Crystal record: Ti6Al3C2N (Cm)

Ti6Al3C2N was modelled from Ti2AlN (R3m) by replacing 66.7% of the N by C in an ordered pattern.

r2SCAN: meta-GGA DFT, gave the structure
PBEsol: plane-wave DFT, relaxed for itself
MACE-MPA-0: machine-learned potential, relaxed for itself

Computing times, on virtual CPUs of a shared AMD EPYC server
Method | k-points | One run
r2SCAN | 7×7×5 | 1.8 min on 1 CPU
PBEsol | 7×7×5 | 70 s on 1 CPU
r2SCAN+D3(BJ) | 7×7×5 | 78 s on 1 CPU
MACE-MPA-0 | n/a | under 1 s on 1 CPU
One run is the wall time to compute the 12-atom cell from scratch, at fixed geometry with those k-points, plus any analysis of its bands, orbitals and charges, which differs between methods.

The formation energy's elemental references include diamond-cubic C. The density of states is a broadened average over interpolated bands, and can be 20% or more from the value at the Fermi level itself.

The crystal is monoclinic (Cm). Its primitive cell in POSCAR format:
Ti6Al3C2N
1.0
-4.5392 2.6215 0
4.5385 2.6203 0
-1.5129 -0.8735 -6.8534
C N Al Ti
2 1 3 6
Direct
0.3334 0.2768 0.8303
0.6666 0.9434 0.8303
0 0.6103 0.8315
0.3332 0.1094 0.3287
0.6668 0.7763 0.3287
0 0.4426 0.3272
0 0.9962 0.9964
0.331 0.6657 0.9965
0.669 0.3346 0.9965
0.6702 0.5538 0.6615
0 0.2241 0.6616
0.3298 0.8836 0.6615

Property | Method and value
Formation energy (eV/atom) | r2SCAN gives −0.969, PBEsol gives −0.931, MACE-MPA-0 gives −0.883
Volume per atom (Å³) | r2SCAN gives 13.59, PBEsol gives 13.37, MACE-MPA-0 gives 13.63
Bulk modulus (GPa) | PBEsol gives 149, MACE-MPA-0 gives 141
Density of states within 0.4 eV of E_F (states/eV per atom) | r2SCAN gives 0.42, PBEsol gives 0.44
Shear modulus (GPa) | PBEsol gives 118, MACE-MPA-0 gives 91

It has no band gap in r2SCAN, and the states at the Fermi level are mainly Ti d.

At 0 K, r2SCAN finds no imaginary vibration at the zone centre. Its r2SCAN energy of mixing from Ti2AlN and Ti2AlC in the R3m structure is −10 meV/atom.